Computed properties of TiSiCSn (Pmm2)

TiSiCSn was derived from GeSiCSn (Pmm2; itself made from SiC by substitution) by replacing Ge by Ti.

How was it computed?
VASP relaxed the cell in PBEsol, with PBE PAW potentials (C, Si, Ti_sv, Sn_d), a 520 eV cutoff, Gaussian smearing of 0.1 eV. That geometry also served for r2SCAN (VASP).

Computing times, on virtual CPUs of a shared server
Method | k-points | One run
PBEsol (VASP) | 12×10×7 | 6.5 min on 2 CPUs
r2SCAN (VASP) | 12×10×7 | 11 min on 4 CPUs
One run is the wall time to compute the 4-atom cell from scratch, at fixed geometry with those k-points, plus any analysis of its bands, orbitals and charges, which differs between methods.

The cell's proportions changed by 62% as it relaxed. A machine-learned potential finds that this structure, once disturbed, distorts and gains at least 305 meV per atom. The density of states is a broadened average over interpolated bands, and can be 20% or more from the value at the Fermi level itself. The formation energy's elemental references include diamond-cubic C. The Fermi velocity is from interpolated bands, which at times puts it 10 to 20% too low. Bulk TiSiCSn was computed with parallel spins. At its relaxed geometry under PBEsol, one antiparallel start ends about 35 meV per magnetic atom higher, and no other order was tried.

Where are the atoms?
The crystal is orthorhombic (Pmm2). Its primitive cell in fractional coordinates:
a, b, c = 3.023, 3.153, 7.136 Å; α, β, γ = 90°, 90°, 90°
C 0 0 0.0283
Si 0.5 0 0.176
Ti 0.5 0.5 0.478
Sn 0 0.5 0.8177

What does the calculation predict?
Formation energy (eV/atom): PBEsol gives 0.411
Spin moment per atom (μB): PBEsol gives 0.28, r2SCAN gives 0.37
Volume per atom (Å³): PBEsol gives 17.01
Density of states at E_F (states/eV per atom): PBEsol gives 0.70, r2SCAN gives 0.43
Mean Fermi velocity (10⁵ m/s): PBEsol gives 2.6, r2SCAN gives 3.7

It has no band gap in PBEsol, and the states at the Fermi level are mainly Ti d. The machine-learned potential MACE-MPA-0 has no result, as it relaxes the crystal to another structure.

What is known of its stability?
In PBEsol it is unstable against its elements.